Relaxed structures: CdMnO2

Hydrostatic pressure was applied to CdMnO2. The atoms and the lattice relaxed at each pressure.

CdMnO2 (R-3m), at 5 GPa, spin-polarized, relaxed in PBE (GPAW):
{"group": "R-3m", "cell": {"a": 3.229, "c": 15.887}, "sites": [["Cd", "3b", 0, 0, 0.5], ["Mn", "3a", 0, 0, 0], ["O", "6c", 0, 0, 0.2587]]}

CdMnO2 (R-3m), at 10 GPa, spin-polarized, relaxed in PBE (GPAW):
{"group": "R-3m", "cell": {"a": 3.199, "c": 15.733}, "sites": [["Cd", "3b", 0, 0, 0.5], ["Mn", "3a", 0, 0, 0], ["O", "6c", 0, 0, 0.2587]]}

CdMnO2 (R-3m), at 15 GPa, spin-polarized, relaxed in PBE (GPAW):
{"group": "R-3m", "cell": {"a": 3.172, "c": 15.597}, "sites": [["Cd", "3b", 0, 0, 0.5], ["Mn", "3a", 0, 0, 0], ["O", "6c", 0, 0, 0.2587]]}
